Relaxed structures: Ca2Pd2Ga

Films of Ca2Pd2Ga with (010) faces were cut to different thicknesses. Each has the bulk's composition, and bare surfaces. The in-plane lattice was held at the bulk's, and all atoms relaxed.

Ca2Pd2Ga (C2/c), relaxed in r2SCAN:
{"group": "C2/c", "cell": {"a": 9.887, "b": 5.689, "c": 7.782, "beta": 103.01}, "sites": [["Ca", "8f", 0.1499, 0.1359, 0.1496], ["Ga", "4e", 0, 0.3662, 0.75], ["Pd", "8f", 0.1279, 0.3677, 0.5026]]}

Ca2Pd2Ga (C2/c), relaxed in PBEsol:
{"group": "C2/c", "cell": {"a": 9.79, "b": 5.648, "c": 7.731, "beta": 103.03}, "sites": [["Ca", "8f", 0.1497, 0.1357, 0.1494], ["Ga", "4e", 0, 0.3649, 0.75], ["Pd", "8f", 0.1284, 0.3678, 0.5023]]}

Ca2Pd2Ga (C2/c), relaxed in r2SCAN+D3(BJ):
{"group": "C2/c", "cell": {"a": 9.826, "b": 5.64, "c": 7.73, "beta": 103.19}, "sites": [["Ca", "8f", 0.1496, 0.1365, 0.1494], ["Ga", "4e", 0, 0.3623, 0.75], ["Pd", "8f", 0.1281, 0.3677, 0.5023]]}

The (010) surface of Ca2Pd2Ga (C2/c), 5.6 Å film, relaxed in r2SCAN:
20
Lattice="7.7817 -0.0015 0 -2.2242 9.6345 0 0 0 17.357" pbc="T T F"
Ca 1.876 3.041 6.466
Ca -0.21 6.593 6.466
Ga 1.945 0 6.822
Pd -0.252 1.135 6.804
Pd 1.919 8.498 6.804
Ca 5.879 3.28 7.871
Ca 3.569 6.352 7.871
Pd 3.655 1.211 8.225
Pd 5.794 8.421 8.225
Ga 5.836 -0.001 8.339
Ga 0.833 4.817 9.018
Pd 3.015 3.605 9.132
Pd -1.348 6.029 9.132
Ca 0.791 1.535 9.486
Ca 0.876 8.099 9.486
Ga 4.724 4.816 10.535
Pd 6.922 3.68 10.553
Pd 2.526 5.952 10.553
Ca 4.793 1.775 10.891
Ca 4.655 7.858 10.891

The (010) surface of Ca2Pd2Ga (C2/c), 5.6 Å film, relaxed in PBEsol:
20
Lattice="7.7306 0 0 -2.2077 9.5376 0 0 0 17.357" pbc="T T F"
Ca 1.881 3.036 6.498
Ca -0.223 6.502 6.498
Ga 1.933 0 6.792
Pd -0.234 1.16 6.822
Pd 1.892 8.378 6.822
Ca 5.831 3.26 7.885
Ca 3.558 6.277 7.885
Pd 3.629 1.206 8.201
Pd 5.76 8.332 8.201
Ga 5.798 0 8.306
Ga 0.829 4.769 9.051
Pd 2.998 3.563 9.156
Pd -1.341 5.974 9.156
Ca 0.796 1.509 9.472
Ca 0.861 8.029 9.472
Pd 6.861 3.609 10.535
Pd 2.527 5.929 10.535
Ga 4.694 4.769 10.565
Ca 4.746 1.733 10.859
Ca 4.642 7.804 10.859

The (010) surface of Ca2Pd2Ga (C2/c), 8.5 Å film, relaxed in r2SCAN:
30
Lattice="7.7817 -0.0015 0 -2.2242 9.6345 0 0 0 20.1812" pbc="T T F"
Ca 1.97 3.148 6.49
Ca -0.304 6.486 6.49
Ga 1.945 0 6.685
Pd -0.175 1.242 6.721
Pd 1.841 8.392 6.721
Ga 5.836 -0.001 7.943
Pd 3.679 1.298 8.003
Ca 5.893 3.331 7.973
Ca 3.556 6.301 7.973
Pd 5.769 8.335 8.003
Pd 3.058 3.631 9.29
Ga 0.833 4.817 9.324
Pd 6.39 6.002 9.29
Ca 0.846 1.471 9.371
Ca 0.821 8.162 9.371
Ca 4.737 1.471 10.81
Ca 4.712 8.162 10.81
Pd -0.833 3.631 10.892
Ga 4.724 4.816 10.857
Pd 2.499 6.002 10.892
Ga 1.945 0 12.238
Pd -0.211 1.298 12.178
Ca 2.002 3.332 12.208
Ca -0.335 6.302 12.208
Pd 1.878 8.335 12.178
Ga 5.836 -0.001 13.496
Pd 3.716 1.241 13.461
Pd 5.732 8.391 13.461
Ca 5.861 3.147 13.691
Ca 3.587 6.485 13.691

The (010) surface of Ca2Pd2Ga (C2/c), 8.5 Å film, relaxed in PBEsol:
30
Lattice="7.7306 0 0 -2.2077 9.5376 0 0 0 20.1812" pbc="T T F"
Ca 1.969 3.136 6.527
Ca -0.311 6.402 6.527
Ga 1.933 0 6.693
Pd -0.161 1.258 6.753
Pd 1.819 8.279 6.753
Ga 5.798 0 7.933
Pd 3.651 1.287 8.015
Ca 5.85 3.303 7.997
Ca 3.538 6.235 7.997
Pd 5.737 8.251 8.015
Pd 3.041 3.588 9.302
Ga 0.829 4.769 9.314
Pd 6.347 5.95 9.302
Ca 0.846 1.453 9.379
Ca 0.812 8.085 9.379
Ca 4.711 1.453 10.802
Ca 4.677 8.085 10.802
Pd -0.824 3.588 10.879
Ga 4.694 4.769 10.867
Pd 2.482 5.95 10.879
Ga 1.933 0 12.248
Pd -0.214 1.287 12.166
Ca 1.985 3.303 12.184
Ca -0.327 6.235 12.184
Pd 1.872 8.251 12.166
Pd 3.704 1.258 13.429
Pd 5.684 8.279 13.429
Ga 5.798 0 13.488
Ca 5.834 3.136 13.654
Ca 3.554 6.402 13.654

The (010) surface of Ca2Pd2Ga (C2/c), 11.3 Å film, relaxed in r2SCAN:
40
Lattice="7.7817 -0.0015 0 -2.2242 9.6345 0 0 0 23.0054" pbc="T T F"
Ca 1.926 3.114 6.487
Ca -0.259 6.519 6.487
Ga 1.945 0 6.64
Pd -0.217 1.178 6.712
Pd 1.883 8.456 6.712
Pd 3.656 1.288 8.025
Ca 5.88 3.296 7.958
Ca 3.568 6.336 7.958
Pd 5.793 8.345 8.025
Ga 5.836 -0.001 8.095
Ga 0.833 4.817 9.238
Pd 3.049 3.636 9.254
Pd -1.382 5.998 9.254
Ca 0.835 1.436 9.369
Ca 0.832 8.198 9.369
Pd 6.939 3.567 10.789
Ga 4.724 4.816 10.771
Pd 2.509 6.065 10.789
Ca 4.711 1.442 10.873
Ca 4.737 8.191 10.873
Ca 1.959 3.374 12.133
Ca -0.292 6.26 12.133
Ga 1.945 0 12.235
Pd -0.27 1.249 12.217
Pd 1.937 8.385 12.217
Ca 5.835 3.38 13.636
Ca 3.613 6.252 13.636
Ga 5.836 -0.001 13.767
Pd 3.621 1.18 13.751
Pd 5.827 8.453 13.751
Ga 0.833 4.817 14.91
Ca 0.789 1.52 15.047
Pd 3.014 3.528 14.98
Pd -1.347 6.106 14.98
Ca 0.877 8.114 15.047
Pd 6.886 3.638 16.293
Pd 2.562 5.995 16.293
Ga 4.724 4.816 16.366
Ca 4.744 1.701 16.518
Ca 4.705 7.931 16.518

The (010) surface of Ca2Pd2Ga (C2/c), 11.3 Å film, relaxed in PBEsol:
40
Lattice="7.7306 0 0 -2.2077 9.5376 0 0 0 23.0054" pbc="T T F"
Ca 1.924 3.102 6.535
Ca -0.267 6.436 6.535
Ga 1.933 0 6.666
Pd -0.203 1.197 6.754
Pd 1.86 8.341 6.754
Pd 3.632 1.277 8.045
Ca 5.839 3.272 7.991
Ca 3.549 6.266 7.991
Pd 5.757 8.26 8.045
Ga 5.798 0 8.098
Pd 3.032 3.594 9.276
Ga 0.829 4.769 9.253
Pd -1.375 5.944 9.276
Ca 0.835 1.421 9.386
Ca 0.823 8.116 9.386
Pd 6.897 3.529 10.797
Ga 4.694 4.769 10.791
Pd 2.491 6.008 10.797
Ca 4.681 1.427 10.873
Ca 4.708 8.11 10.873
Ca 1.946 3.342 12.132
Ca -0.289 6.196 12.132
Ga 1.933 0 12.214
Pd -0.271 1.239 12.209
Pd 1.928 8.298 12.209
Ca 5.792 3.347 13.62
Ca 3.596 6.19 13.62
Pd 3.594 1.175 13.73
Pd 5.794 8.363 13.73
Ga 5.798 0 13.752
Ga 0.829 4.769 14.907
Ca 0.788 1.497 15.014
Pd 2.995 3.491 14.961
Pd -1.338 6.046 14.961
Ca 0.87 8.041 15.014
Pd 6.83 3.572 16.251
Ga 4.694 4.769 16.34
Pd 2.559 5.965 16.251
Ca 4.703 1.667 16.471
Ca 4.686 7.871 16.471

The (010) surface of Ca2Pd2Ga (C2/c), 11.3 Å film, relaxed in r2SCAN+D3(BJ):
40
Lattice="7.7309 -0.0135 0 -2.2244 9.5698 0 0 0 23.0054" pbc="T T F"
Ca 1.911 3.1 6.494
Ca -0.27 6.463 6.494
Ga 1.933 -0.003 6.635
Pd -0.233 1.17 6.718
Pd 1.874 8.394 6.718
Pd 3.629 1.273 8.036
Ca 5.838 3.268 7.972
Ca 3.534 6.282 7.972
Pd 5.743 8.276 8.036
Ga 5.798 -0.01 8.145
Ga 0.821 4.782 9.231
Pd 3.028 3.603 9.271
Pd 6.344 5.946 9.271
Ca 0.828 1.421 9.374
Ca 0.813 8.142 9.374
Pd 6.892 3.529 10.793
Ga 4.686 4.775 10.803
Pd 2.48 6.021 10.793
Ca 4.676 1.423 10.879
Ca 4.696 8.127 10.879
Ca 1.943 3.348 12.127
Ca -0.302 6.215 12.127
Ga 1.933 -0.003 12.203
Pd -0.273 1.243 12.213
Pd 1.915 8.32 12.213
Ca 5.791 3.35 13.631
Ca 3.581 6.2 13.631
Pd 3.591 1.168 13.734
Pd -1.95 8.395 13.734
Ga 5.798 -0.01 13.774
Ga 0.821 4.782 14.86
Ca 0.781 1.504 15.033
Pd 2.989 3.498 14.969
Pd -1.348 6.065 14.969
Ca 0.86 8.06 15.033
Pd 6.852 3.602 16.287
Pd 2.52 5.948 16.287
Ga 4.686 4.775 16.371
Ca 4.708 1.671 16.511
Ca 4.664 7.878 16.511
